Relaxed structures: CoZr4N5

In CoZr4N5, the spins of the Co atoms were started parallel, alternating in sign from one plane of Co to the next, or absent. Indices refer to the conventional cell of the ordered crystal (I4/m). On the cubic axes of the simpler crystal in which Co and Zr aren't told apart, (001) is of the type {100}, (110) is of the type {210} and (101) is of the type {531}. The atoms, the lattice and the sizes of the moments relaxed in each state.

CoZr4N5 (I4/m), spins ferromagnetic, unstable to distortion according to a learned potential, relaxed in r2SCAN:
{"group": "I4/m", "cell": {"a": 7.185, "c": 4.527}, "sites": [["Co", "2a", 0, 0, 0], ["N", "2b", 0, 0, 0.5], ["N", "8h", 0.1006, 0.6926, 0], ["Zr", "8h", 0.1077, 0.703, 0.5]]}

CoZr4N5 (I4/m), spins ferromagnetic, unstable to distortion according to a learned potential, relaxed in PBEsol:
{"group": "I4/m", "cell": {"a": 7.119, "c": 4.496}, "sites": [["Co", "2a", 0, 0, 0], ["N", "2b", 0, 0, 0.5], ["N", "8h", 0.0998, 0.6951, 0], ["Zr", "8h", 0.1068, 0.703, 0.5]]}

CoZr4N5 (I4/m), spins ferromagnetic, unstable to distortion according to a learned potential, relaxed in HSE06:
{"group": "I4/m", "cell": {"a": 7.161, "c": 4.508}, "sites": [["Co", "2a", 0, 0, 0], ["N", "2b", 0, 0, 0.5], ["N", "8h", 0.1011, 0.6906, 0], ["Zr", "8h", 0.1084, 0.7026, 0.5]]}

CoZr4N5 (I4/m), spins alternating (001) planes, relaxed in r2SCAN:
{"group": "I4/m", "cell": {"a": 7.191, "c": 4.52}, "sites": [["Co", "2a", 0, 0, 0], ["N", "2b", 0, 0, 0.5], ["N", "8h", 0.1006, 0.6922, 0], ["Zr", "8h", 0.1078, 0.7034, 0.5]]}

CoZr4N5 (I4/m), spins alternating (001) planes, relaxed in PBEsol:
{"group": "I4/m", "cell": {"a": 7.124, "c": 4.491}, "sites": [["Co", "2a", 0, 0, 0], ["N", "2b", 0, 0, 0.5], ["N", "8h", 0.0999, 0.6947, 0], ["Zr", "8h", 0.1072, 0.7032, 0.5]]}

CoZr4N5 (I4/m), spins alternating (001) planes, relaxed in HSE06:
{"group": "I4/m", "cell": {"a": 7.161, "c": 4.511}, "sites": [["Co", "2a", 0, 0, 0], ["N", "2b", 0, 0, 0.5], ["N", "8h", 0.1011, 0.6903, 0], ["Zr", "8h", 0.1091, 0.7023, 0.5]]}

CoZr4N5 (started in I4/m), spins alternating (110) planes, relaxed in r2SCAN:
{"group": "C2/m", "cell": {"a": 10.166, "b": 4.521, "c": 7.189, "beta": 134.99}, "sites": [["Co", "2a", 0, 0, 0], ["N", "2b", 0, 0.5, 0], ["N", "4i", 0.1006, 0, 0.4081], ["N", "4i", 0.1923, 0.5, 0.793], ["Zr", "4i", 0.1079, 0.5, 0.4047], ["Zr", "4i", 0.2032, 0, 0.8111]]}

CoZr4N5 (started in I4/m), spins alternating (110) planes, relaxed in PBEsol:
{"group": "C2/m", "cell": {"a": 10.07, "b": 4.493, "c": 7.121, "beta": 134.98}, "sites": [["Co", "2a", 0, 0, 0], ["N", "2b", 0, 0.5, 0], ["N", "4i", 0.0999, 0, 0.405], ["N", "4i", 0.1948, 0.5, 0.7948], ["Zr", "4i", 0.1073, 0.5, 0.4043], ["Zr", "4i", 0.2029, 0, 0.8103]]}

CoZr4N5 (started in I4/m), spins alternating (110) planes, relaxed in HSE06:
{"group": "C2/m", "cell": {"a": 10.123, "b": 4.512, "c": 7.157, "beta": 134.98}, "sites": [["Co", "2a", 0, 0, 0], ["N", "2b", 0, 0.5, 0], ["N", "4i", 0.1011, 0, 0.4108], ["N", "4i", 0.1905, 0.5, 0.7916], ["Zr", "4i", 0.1091, 0.5, 0.4067], ["Zr", "4i", 0.2019, 0, 0.8112]]}

CoZr4N5 (started in I4/m), spins alternating (101) planes, relaxed in r2SCAN:
{"group": "P-1", "cell": {"a": 4.529, "b": 5.559, "c": 5.559, "alpha": 80.46, "beta": 65.98, "gamma": 65.98}, "sites": [["Co", "1a", 0, 0, 0], ["N", "1d", 0.5, 0, 0], ["N", "2i", 0.1007, 0.592, 0.2067], ["N", "2i", 0.3073, 0.7934, 0.5921], ["Zr", "2i", 0.2029, 0.189, 0.4051], ["Zr", "2i", 0.3919, 0.4053, 0.8109]]}

CoZr4N5 (started in I4/m), spins alternating (101) planes, relaxed in PBEsol:
{"group": "P-1", "cell": {"a": 4.497, "b": 5.508, "c": 5.508, "alpha": 80.43, "beta": 65.94, "gamma": 65.94}, "sites": [["Co", "1a", 0, 0, 0], ["N", "1d", 0.5, 0, 0], ["N", "2i", 0.0999, 0.5958, 0.2047], ["N", "2i", 0.3044, 0.7955, 0.5958], ["Zr", "2i", 0.203, 0.1899, 0.4041], ["Zr", "2i", 0.3928, 0.4045, 0.8099]]}

CoZr4N5 (started in I4/m), spins alternating (101) planes, relaxed in HSE06:
{"group": "C2/m", "cell": {"a": 10.12, "b": 4.511, "c": 7.156, "beta": 134.99}, "sites": [["Co", "2a", 0, 0, 0], ["N", "2b", 0, 0.5, 0], ["N", "4i", 0.1011, 0, 0.7919], ["N", "4i", 0.1907, 0.5, 0.5897], ["Zr", "4i", 0.1089, 0.5, 0.8113], ["Zr", "4i", 0.2021, 0, 0.5931]]}

CoZr4N5 (I4/m), no spin, relaxed in r2SCAN:
{"group": "I4/m", "cell": {"a": 7.131, "c": 4.53}, "sites": [["Co", "2a", 0, 0, 0], ["N", "2b", 0, 0, 0.5], ["N", "8h", 0.0979, 0.7033, 0], ["Zr", "8h", 0.1083, 0.7027, 0.5]]}

CoZr4N5 (I4/m), no spin, relaxed in PBEsol:
{"group": "I4/m", "cell": {"a": 7.091, "c": 4.495}, "sites": [["Co", "2a", 0, 0, 0], ["N", "2b", 0, 0, 0.5], ["N", "8h", 0.1001, 0.6986, 0], ["Zr", "8h", 0.109, 0.7019, 0.5]]}

CoZr4N5 (I4/m), no spin, relaxed in HSE06:
{"group": "I4/m", "cell": {"a": 7.066, "c": 4.529}, "sites": [["Co", "2a", 0, 0, 0], ["N", "2b", 0, 0, 0.5], ["N", "8h", 0.094, 0.7106, 0], ["Zr", "8h", 0.1046, 0.7036, 0.5]]}
